Relaxed structures: IrNi2AgO6

The amount of Co in IrNi2AgO6 was varied, by putting it in place of one Ni atom (3-fold site) in cells of 40 and 20 atoms. In each cell the atoms and the lattice relaxed.

Co substituting for Ni (3-fold site) in IrNi2AgO6 (R3), 12.5% Co, spin-polarized, relaxed in r2SCAN (doubtful):
{"group": "R3", "cell": {"a": 10.279, "c": 13.928}, "sites": [["Ag", "3a", 0, 0, 0.9977], ["Ag", "9b", 0.0012, 0.5004, 0.9975], ["Co", "3a", 0, 0, 0.7163], ["Ir", "3a", 0, 0, 0.5136], ["Ir", "9b", 0.1663, 0.8329, 0.8469], ["Ni", "3a", 0, 0, 0.2022], ["Ni", "9b", 0.0009, 0.4992, 0.2021], ["Ni", "9b", 0.1663, 0.8329, 0.0472], ["O", "9b", 0.0033, 0.3334, 0.4496], ["O", "9b", 0.0052, 0.8348, 0.449], ["O", "9b", 0.0115, 0.7009, 0.9375], ["O", "9b", 0.0136, 0.2018, 0.9382], ["O", "9b", 0.02, 0.1526, 0.6052], ["O", "9b", 0.1634, 0.1629, 0.1159], ["O", "9b", 0.1672, 0.6683, 0.4488], ["O", "9b", 0.1799, 0.0366, 0.2718]]}

Co substituting for Ni (3-fold site) in IrNi2AgO6 (R3), 12.5% Co, spin-polarized, relaxed in PBEsol (doubtful):
{"group": "R3", "cell": {"a": 10.165, "c": 13.866}, "sites": [["Ag", "3a", 0, 0, 0.9955], ["Ag", "9b", 0.0007, 0.5007, 0.9944], ["Co", "3a", 0, 0, 0.7204], ["Ir", "3a", 0, 0, 0.5159], ["Ir", "9b", 0.1668, 0.8332, 0.8489], ["Ni", "3a", 0, 0, 0.199], ["Ni", "9b", 0.0002, 0.4997, 0.1986], ["Ni", "9b", 0.1667, 0.3337, 0.053], ["O", "9b", 0.0032, 0.3416, 0.1169], ["O", "9b", 0.0032, 0.8414, 0.1166], ["O", "9b", 0.0054, 0.7003, 0.9363], ["O", "9b", 0.0056, 0.8308, 0.45], ["O", "9b", 0.006, 0.2001, 0.9369], ["O", "9b", 0.0269, 0.1596, 0.6045], ["O", "9b", 0.1679, 0.1617, 0.7828], ["O", "9b", 0.1728, 0.0345, 0.2706]]}

Co substituting for Ni (3-fold site) in IrNi2AgO6 (R3), 25% Co, spin-polarized, relaxed in r2SCAN (doubtful):
20
Lattice="-5.1433 0 0 -2.5716 -4.4542 0 0 2.9695 9.2848" pbc="T T T"
Ag -5.143 0 0.029
O -6.812 -2.659 0.862
O -4.04 -1.68 0.862
O -2.007 -0.115 0.862
Ni -5.143 -2.969 1.836
Ir -2.572 -1.485 2.126
O -3.455 -2.972 3.03
O -5.986 -1.506 3.03
O -3.418 0.023 3.03
Co -5.143 0 3.947
Ag -2.572 1.485 4.698
O -4.237 -1.169 5.501
O -1.465 -0.2 5.501
O -4.584 1.369 5.501
Ni -2.572 -1.485 6.475
Ir -5.143 0 6.774
O -6.034 -1.479 7.67
O -3.417 -0.032 7.67
O -0.835 1.511 7.67
Ni -2.572 1.485 8.63

Co substituting for Ni (3-fold site) in IrNi2AgO6 (R3), 25% Co, spin-polarized, relaxed in PBEsol (doubtful):
20
Lattice="-5.0859 0 0 -2.5429 -4.4045 0 0 2.9363 9.2421" pbc="T T T"
Ag -5.086 0 0.072
O -6.675 -2.632 0.862
O -4.028 -1.712 0.862
O -2.012 -0.06 0.862
Ni -5.086 -2.936 1.87
Ir -2.543 -1.468 2.087
O -3.432 -2.979 3.006
O -5.876 -1.483 3.006
O -3.407 0.057 3.006
Co -5.086 0 3.852
Ag -2.543 1.468 4.711
O -4.127 -1.166 5.5
O -1.49 -0.247 5.5
O -4.555 1.414 5.5
Ni -2.543 -1.468 6.489
Ir -5.086 0 6.724
O -6.002 -1.496 7.627
O -3.332 -0.046 7.627
O -0.837 1.542 7.627
Ni -2.543 1.468 8.522
